Relaxed structures: La3Ga5SnO14

In La3Ga5SnO14, one Ga atom in 10 (site 2 of 2) was replaced by Al or Ge. All runs used one cell of 46 atoms, in which the atoms and the lattice relaxed.

La3Ga5SnO14 (P321), relaxed in r2SCAN:
{"group": "P321", "cell": {"a": 8.281, "c": 5.167}, "sites": [["Ga", "2d", "1/3", "2/3", 0.4697], ["Ga", "3f", 0, 0.7558, 0.5], ["La", "3e", 0, 0.4279, 0], ["O", "2d", "1/3", "2/3", 0.8191], ["O", "6g", 0.0829, 0.2266, 0.7585], ["O", "6g", 0.147, 0.6885, 0.3049], ["Sn", "1a", 0, 0, 0]]}

La3Ga5SnO14 (P321), relaxed in r2SCAN+rVV10:
{"group": "P321", "cell": {"a": 8.247, "c": 5.157}, "sites": [["Ga", "2d", "1/3", "2/3", 0.4699], ["Ga", "3f", 0, 0.7568, 0.5], ["La", "3e", 0, 0.4287, 0], ["O", "2d", "1/3", "2/3", 0.8197], ["O", "6g", 0.0818, 0.2267, 0.7581], ["O", "6g", 0.1475, 0.6899, 0.3041], ["Sn", "1a", 0, 0, 0]]}

Al substituting for Ga (site 2 of 2) in La3Ga5SnO14 (P321), 1 in 10, relaxed in r2SCAN:
{"group": "C2", "cell": {"a": 14.319, "b": 8.274, "c": 10.308, "beta": 90.27}, "sites": [["Al", "2b", 0, 0.7506, 0.5], ["Ga", "2a", 0, 0.7547, 0], ["Ga", "4c", 0.1213, 0.1216, 0.9996], ["Ga", "4c", 0.1217, 0.1227, 0.4993], ["Ga", "4c", 0.1663, 0.5016, 0.4851], ["Ga", "4c", 0.1665, 0.5002, 0.9851], ["La", "4c", 0.0011, 0.427, 0.2506], ["La", "4c", 0.2129, 0.7855, 0.748], ["La", "4c", 0.2151, 0.7872, 0.2493], ["O", "4c", 0.0407, 0.1836, 0.1292], ["O", "4c", 0.041, 0.1842, 0.6288], ["O", "4c", 0.0684, 0.8434, 0.6239], ["O", "4c", 0.0717, 0.6184, 0.407], ["O", "4c", 0.0722, 0.8452, 0.1289], ["O", "4c", 0.0732, 0.615, 0.9016], ["O", "4c", 0.1139, 0.9688, 0.8692], ["O", "4c", 0.1159, 0.9716, 0.3687], ["O", "4c", 0.1548, 0.3046, 0.4022], ["O", "4c", 0.1548, 0.303, 0.9024], ["O", "4c", 0.1661, 0.4997, 0.1603], ["O", "4c", 0.1663, 0.5004, 0.6602], ["O", "4c", 0.2293, 0.0825, 0.5973], ["O", "4c", 0.2295, 0.0831, 0.097], ["Sn", "4c", 0.0003, 0.998, 0.2513]]}

Al substituting for Ga (site 2 of 2) in La3Ga5SnO14 (P321), 1 in 10, relaxed in PBEsol:
{"group": "C2", "cell": {"a": 14.247, "b": 8.226, "c": 10.309, "beta": 90.25}, "sites": [["Al", "2b", 0, 0.753, 0.5], ["Ga", "2a", 0, 0.7561, 0], ["Ga", "4c", 0.1208, 0.1211, 0.9999], ["Ga", "4c", 0.1211, 0.1219, 0.4993], ["Ga", "4c", 0.1662, 0.5015, 0.4852], ["Ga", "4c", 0.1666, 0.5004, 0.9853], ["La", "4c", 0.001, 0.4284, 0.2508], ["La", "4c", 0.2134, 0.7853, 0.748], ["La", "4c", 0.2154, 0.7867, 0.2493], ["O", "4c", 0.0393, 0.1862, 0.1288], ["O", "4c", 0.0398, 0.1866, 0.6284], ["O", "4c", 0.0706, 0.8439, 0.6241], ["O", "4c", 0.071, 0.6179, 0.4054], ["O", "4c", 0.0726, 0.6147, 0.8999], ["O", "4c", 0.0741, 0.8467, 0.1282], ["O", "4c", 0.1144, 0.9658, 0.87], ["O", "4c", 0.1153, 0.9668, 0.3704], ["O", "4c", 0.1552, 0.3035, 0.4003], ["O", "4c", 0.1555, 0.3022, 0.9008], ["O", "4c", 0.1661, 0.5004, 0.161], ["O", "4c", 0.1666, 0.5002, 0.6609], ["O", "4c", 0.2292, 0.0832, 0.599], ["O", "4c", 0.2293, 0.0841, 0.0991], ["Sn", "4c", 0, 0.9981, 0.2511]]}

Al substituting for Ga (site 2 of 2) in La3Ga5SnO14 (P321), 1 in 10, relaxed in r2SCAN+rVV10:
{"group": "C2", "cell": {"a": 14.26, "b": 8.241, "c": 10.289, "beta": 90.28}, "sites": [["Al", "2a", 0, 0.7514, 0], ["Ga", "2b", 0, 0.7556, 0.5], ["Ga", "4c", 0.1208, 0.1212, 0.4995], ["Ga", "4c", 0.1212, 0.122, 0.9993], ["Ga", "4c", 0.1663, 0.5014, 0.9851], ["Ga", "4c", 0.1666, 0.5004, 0.4853], ["La", "4c", 0.0008, 0.4279, 0.7506], ["La", "4c", 0.2134, 0.7851, 0.2478], ["La", "4c", 0.2155, 0.7864, 0.7492], ["O", "4c", 0.0401, 0.1843, 0.6289], ["O", "4c", 0.0405, 0.1848, 0.1286], ["O", "4c", 0.069, 0.8441, 0.1236], ["O", "4c", 0.0719, 0.6193, 0.9065], ["O", "4c", 0.0728, 0.8459, 0.6285], ["O", "4c", 0.0734, 0.6161, 0.4011], ["O", "4c", 0.1141, 0.968, 0.3692], ["O", "4c", 0.1161, 0.9705, 0.8687], ["O", "4c", 0.1542, 0.303, 0.402], ["O", "4c", 0.1542, 0.3042, 0.9019], ["O", "4c", 0.1661, 0.5002, 0.1605], ["O", "4c", 0.1662, 0.5, 0.6605], ["O", "4c", 0.2289, 0.0813, 0.0977], ["O", "4c", 0.229, 0.0825, 0.5974], ["Sn", "4c", 0.0003, 0.9981, 0.7512]]}

Ge substituting for Ga (site 2 of 2) in La3Ga5SnO14 (P321), 1 in 10, relaxed in r2SCAN:
{"group": "C2", "cell": {"a": 14.335, "b": 8.331, "c": 10.348, "beta": 90.38}, "sites": [["Ga", "2b", 0, 0.7532, 0.5], ["Ga", "4c", 0.1218, 0.1262, 0.9981], ["Ga", "4c", 0.1218, 0.1216, 0.497], ["Ga", "4c", 0.1657, 0.5004, 0.4862], ["Ga", "4c", 0.169, 0.4999, 0.9868], ["Ge", "2a", 0, 0.748, 0], ["La", "4c", 0.0007, 0.4217, 0.2531], ["La", "4c", 0.2155, 0.7849, 0.2525], ["La", "4c", 0.2159, 0.788, 0.7476], ["O", "4c", 0.0405, 0.1836, 0.1279], ["O", "4c", 0.0416, 0.1843, 0.6268], ["O", "4c", 0.0688, 0.8409, 0.1212], ["O", "4c", 0.0716, 0.6166, 0.9071], ["O", "4c", 0.073, 0.615, 0.4009], ["O", "4c", 0.0733, 0.8451, 0.6272], ["O", "4c", 0.1153, 0.9693, 0.3666], ["O", "4c", 0.117, 0.9709, 0.8703], ["O", "4c", 0.1533, 0.3047, 0.4012], ["O", "4c", 0.1547, 0.3069, 0.9006], ["O", "4c", 0.1653, 0.4983, 0.6611], ["O", "4c", 0.1657, 0.5006, 0.1612], ["O", "4c", 0.2297, 0.0868, 0.0968], ["O", "4c", 0.2299, 0.0839, 0.595], ["Sn", "4c", 0.0021, 0.9997, 0.7496]]}

Ge substituting for Ga (site 2 of 2) in La3Ga5SnO14 (P321), 1 in 10, relaxed in PBEsol:
{"group": "C2", "cell": {"a": 14.247, "b": 8.285, "c": 10.354, "beta": 90.41}, "sites": [["Ga", "2a", 0, 0.7544, 0], ["Ga", "4c", 0.1207, 0.126, 0.4976], ["Ga", "4c", 0.121, 0.1212, 0.9971], ["Ga", "4c", 0.1657, 0.5005, 0.9864], ["Ga", "4c", 0.1692, 0.4998, 0.4871], ["Ge", "2b", 0, 0.7499, 0.5], ["La", "4c", 0.0008, 0.4229, 0.7529], ["La", "4c", 0.2159, 0.7843, 0.7525], ["La", "4c", 0.2164, 0.7874, 0.2478], ["O", "4c", 0.0386, 0.1858, 0.627], ["O", "4c", 0.04, 0.1867, 0.1263], ["O", "4c", 0.071, 0.6158, 0.4053], ["O", "4c", 0.0711, 0.8415, 0.6217], ["O", "4c", 0.0723, 0.6147, 0.8992], ["O", "4c", 0.0753, 0.8466, 0.1262], ["O", "4c", 0.116, 0.9663, 0.8673], ["O", "4c", 0.1169, 0.9664, 0.3716], ["O", "4c", 0.1537, 0.3042, 0.8994], ["O", "4c", 0.1554, 0.3062, 0.3986], ["O", "4c", 0.1652, 0.4984, 0.1618], ["O", "4c", 0.166, 0.4999, 0.662], ["O", "4c", 0.2293, 0.0883, 0.5982], ["O", "4c", 0.2298, 0.0854, 0.0967], ["Sn", "4c", 0.0019, 0.9995, 0.2495]]}

Ge substituting for Ga (site 2 of 2) in La3Ga5SnO14 (P321), 1 in 10, relaxed in r2SCAN+rVV10:
{"group": "C2", "cell": {"a": 14.274, "b": 8.297, "c": 10.325, "beta": 90.4}, "sites": [["Ga", "2a", 0, 0.7539, 0], ["Ga", "4c", 0.1212, 0.1257, 0.498], ["Ga", "4c", 0.1213, 0.1211, 0.997], ["Ga", "4c", 0.1657, 0.5005, 0.9863], ["Ga", "4c", 0.1691, 0.4997, 0.4869], ["Ge", "2b", 0, 0.7488, 0.5], ["La", "4c", 0.0006, 0.4226, 0.753], ["La", "4c", 0.2158, 0.7843, 0.7523], ["La", "4c", 0.2163, 0.7873, 0.2474], ["O", "4c", 0.0398, 0.184, 0.6276], ["O", "4c", 0.0411, 0.1849, 0.1266], ["O", "4c", 0.0693, 0.8416, 0.6211], ["O", "4c", 0.0719, 0.6176, 0.4066], ["O", "4c", 0.0733, 0.6164, 0.9003], ["O", "4c", 0.0739, 0.8459, 0.1268], ["O", "4c", 0.1154, 0.9685, 0.8665], ["O", "4c", 0.1172, 0.9696, 0.3705], ["O", "4c", 0.1526, 0.3046, 0.9009], ["O", "4c", 0.154, 0.3066, 0.4001], ["O", "4c", 0.1651, 0.4988, 0.1615], ["O", "4c", 0.1655, 0.5007, 0.6615], ["O", "4c", 0.2291, 0.0855, 0.5974], ["O", "4c", 0.2295, 0.0829, 0.0955], ["Sn", "4c", 0.0021, 0.9997, 0.2496]]}
